In2GaNAs2 (P3m1)

This crystal was modelled from In2GaPAs2 (P3m1; itself made from InAs by substitution) by replacing P by N.

The geometry is from PBE (Quantum ESPRESSO, 90 Ry cutoff) under symmetry constraints. Values from the machine-learned potential PET-OMat-S follow a separate relaxation.

Computing times, on virtual CPUs of a shared server
Method | k-points | One run
PBE (Quantum ESPRESSO) | 10×10×4 | 8 min on 8 CPUs
r2SCAN (VASP) | 10×10×4 | not given
HSE06 (VASP) | 5×5×2 | not given
PET-OMat-S | n/a | under 1 s on 1 CPU
One run is the wall time to compute the 6-atom cell from scratch, at fixed geometry with those k-points, plus any analysis of its bands, orbitals and charges, which differs between methods.

The density of states is a broadened average over interpolated bands, and can be 20% or more from the value at the Fermi level itself.

Method | Formation energy (eV/atom) | Volume per atom (Å³) | Bulk modulus (GPa) | Density of states at E_F (states/eV per atom)
PBE | −0.045 | 22.80 | n/a | 0.11
PET-OMat-S | −0.060 | 22.80 | 63 | n/a

It has no band gap in PBE.

At 0 K, PET-OMat-S finds no imaginary vibration in a supercell of 24 atoms.

The crystal is trigonal (P3m1). Its primitive cell in POSCAR format:
In2GaNAs2
1.0
3.9923 0 0
-1.9962 3.4574 0
0 0 9.9107
N Ga As In
1 1 2 2
Direct
0.3333 0.6667 0.3489
0.3333 0.6667 0.547
0 0 0.0212
0.6667 0.3333 0.6376
0.6667 0.3333 0.9042
0 0 0.2912